Relaxed structures: CaPd2GaGe

One point defect at a time was put into CaPd2GaGe: Ge-on-Pd antisite (4-fold site); Ga interstitial. The perfect cell has 30 atoms. Its lattice was held, and the atoms relaxed.

A neutral Ge-on-Pd antisite (4-fold site) in CaPd2GaGe (P4/nmm), 30-atom cell, relaxed in r2SCAN:
{"group": "C222", "cell": {"a": 5.907, "b": 17.72, "c": 10.695}, "sites": [["Ca", "4k", 0.25, 0.25, 0.2483], ["Ca", "8l", 0.2488, 0.083, 0.7517], ["Ga", "2c", 0, 0.5, 0.5], ["Ga", "2d", 0, 0, 0.5], ["Ga", "4h", 0, 0.1681, 0.5], ["Ga", "4h", 0, 0.3326, 0.5], ["Ge", "2a", 0, 0, 0], ["Ge", "4k", 0.25, 0.25, 0.8694], ["Ge", "8l", 0.2451, 0.4146, 0.1349], ["Pd", "2b", 0, 0.5, 0], ["Pd", "4g", 0, 0.1689, 0], ["Pd", "4g", 0, 0.3343, 0], ["Pd", "4k", 0.25, 0.25, 0.6387], ["Pd", "8l", 0.2489, 0.0838, 0.3653]]}

A neutral Ge-on-Pd antisite (4-fold site) in CaPd2GaGe (P4/nmm), 30-atom cell, relaxed in PBEsol:
{"group": "C222", "cell": {"a": 5.851, "b": 17.552, "c": 10.681}, "sites": [["Ca", "4k", 0.25, 0.25, 0.2486], ["Ca", "8l", 0.248, 0.0829, 0.7518], ["Ga", "2c", 0, 0.5, 0.5], ["Ga", "2d", 0, 0, 0.5], ["Ga", "4h", 0, 0.1678, 0.5], ["Ga", "4h", 0, 0.3326, 0.5], ["Ge", "2a", 0, 0, 0], ["Ge", "4k", 0.25, 0.25, 0.8687], ["Ge", "8l", 0.2436, 0.4141, 0.1357], ["Pd", "2b", 0, 0.5, 0], ["Pd", "4g", 0, 0.1685, 0], ["Pd", "4g", 0, 0.334, 0], ["Pd", "4k", 0.25, 0.25, 0.6393], ["Pd", "8l", 0.2495, 0.0838, 0.3644]]}

A neutral Ga interstitial in CaPd2GaGe (P4/nmm), 30-atom cell, relaxed in r2SCAN:
31
Lattice="4.1767 4.1767 0 -8.3535 4.1767 0 0 0 10.6945" pbc="T T T"
Pd -4.119 4.099 -0.001
Pd -2.011 6.208 -0.001
Pd -2.136 2.088 0.075
Pd 0 4.224 0.075
Pd -6.133 6.175 0.051
Pd -4.087 8.221 0.051
Ge 0.049 2.039 1.289
Ge -4.045 6.133 1.413
Ge -4.187 2.099 1.514
Ca 2.14 4.126 2.515
Ca -6.208 4.12 2.646
Ca -2.005 4.094 2.684
Pd 0.053 2.036 3.665
Pd -4.011 6.1 3.813
Pd 0.037 6.228 3.957
Ga -6.054 6.305 5.124
Ga -4.217 8.142 5.124
Ga -2.065 1.951 5.287
Ga 0.137 4.154 5.287
Ga -4.078 4.133 5.418
Ga -2.044 6.166 5.418
Pd 0.22 1.868 6.323
Pd -1.915 4.003 6.812
Ga -6.303 4.214 6.823
Pd 2.169 4.096 6.919
Ca -4.125 6.213 8.047
Ca 0.063 6.202 8.018
Ca 0.004 2.084 8.805
Ge -6.179 4.091 9.322
Ge -2.089 4.177 9.276
Ge 2.133 4.133 9.417

A neutral Ga interstitial in CaPd2GaGe (P4/nmm), 30-atom cell, relaxed in PBEsol:
31
Lattice="4.137 4.137 0 -8.274 4.137 0 0 0 10.6814" pbc="T T T"
Pd -4.078 4.064 0
Pd -1.995 6.147 0
Pd -2.111 2.058 0.069
Pd 0.011 4.179 0.069
Pd -6.075 6.124 0.055
Pd -4.055 8.144 0.055
Ge 0.049 2.019 1.301
Ge -4.009 6.078 1.43
Ge -4.146 2.077 1.508
Ca 2.118 4.088 2.52
Ca -6.155 4.086 2.633
Ca -1.981 4.049 2.663
Pd 0.051 2.018 3.669
Pd -3.947 6.015 3.818
Pd 0.01 6.195 3.931
Ga -6.001 6.235 5.099
Ga -4.166 8.069 5.099
Ga -2.06 1.94 5.26
Ga 0.128 4.128 5.26
Ga -4.038 4.084 5.444
Ga -2.015 6.107 5.444
Pd 0.202 1.867 6.325
Pd -1.879 3.948 6.823
Ga -6.259 4.19 6.833
Pd 2.151 4.055 6.89
Ca 0.067 6.139 8.014
Ca -4.085 6.153 8.035
Ca 0.01 2.059 8.8
Ge -6.124 4.056 9.313
Ge -2.063 4.131 9.263
Ge 2.117 4.088 9.373
